Relaxed structures: CoCuAl2

Biaxial strain was applied to CoCuAl2 in the (001) plane. Positive strain is tensile. Indices refer to the conventional cell of the ordered crystal (Cmme). The atoms and the rest of the lattice relaxed, so that the only stress is the imposed one.

CoCuAl2 (Cmme), -1.5% biaxial strain in the (001) plane, relaxed in PBE (Quantum ESPRESSO) (doubtful):
{"group": "Cmme", "cell": {"a": 4.945, "b": 7.788, "c": 5.079}, "sites": [["Al", "4b", 0.25, 0, 0.5], ["Al", "4g", 0, 0.25, 0.1815], ["Co", "4g", 0, 0.25, 0.6768], ["Cu", "4a", 0.25, 0, 0]]}

CoCuAl2 (Cmme), +1.5% biaxial strain in the (001) plane, relaxed in PBE (Quantum ESPRESSO) (doubtful):
{"group": "Cmme", "cell": {"a": 5.096, "b": 8.025, "c": 5.005}, "sites": [["Al", "4b", 0.25, 0, 0.5], ["Al", "4g", 0, 0.25, 0.8204], ["Co", "4g", 0, 0.25, 0.3238], ["Cu", "4a", 0.25, 0, 0]]}

CoCuAl2 (Cmme), +3% biaxial strain in the (001) plane, relaxed in PBE (Quantum ESPRESSO) (doubtful):
{"group": "Cmme", "cell": {"a": 5.171, "b": 8.144, "c": 4.978}, "sites": [["Al", "4b", 0.25, 0, 0.5], ["Al", "4g", 0, 0.25, 0.179], ["Co", "4g", 0, 0.25, 0.6761], ["Cu", "4a", 0.25, 0, 0]]}

CoCuAl2 (Cmme), +3% biaxial strain in the (001) plane, other dimensions held, relaxed in PBE (Quantum ESPRESSO) (doubtful):
{"group": "Cmme", "cell": {"a": 5.171, "b": 8.144, "c": 5.043}, "sites": [["Al", "4b", 0.25, 0, 0.5], ["Al", "4g", 0, 0.25, 0.179], ["Co", "4g", 0, 0.25, 0.6755], ["Cu", "4a", 0.25, 0, 0]]}
